Relaxed structures: SnGe

The crystal structure of SnGe was changed from P2 to wurtzite or zinc blende. The composition was held, and the atoms and the lattice relaxed within each structure's symmetry.

SnGe (P2), unstable to distortion according to a learned potential, relaxed in PBEsol (GPAW):
{"group": "P2", "cell": {"a": 3.05, "b": 23.181, "c": 4.115, "beta": 111.41}, "sites": [["Ge", "1a", 0, 0.3318, 0], ["Ge", "1a", 0, 0.6641, 0], ["Ge", "1a", 0, 0.9972, 0], ["Ge", "1b", 0, 0.927, 0.5], ["Ge", "1c", 0.5, 0.1658, 0], ["Ge", "1c", 0.5, 0.498, 0], ["Sn", "1b", 0, 0.2489, 0.5], ["Sn", "1b", 0, 0.5808, 0.5], ["Sn", "1c", 0.5, 0.8434, 0], ["Sn", "1d", 0.5, 0.0825, 0.5], ["Sn", "1d", 0.5, 0.4149, 0.5], ["Sn", "1d", 0.5, 0.7456, 0.5]]}
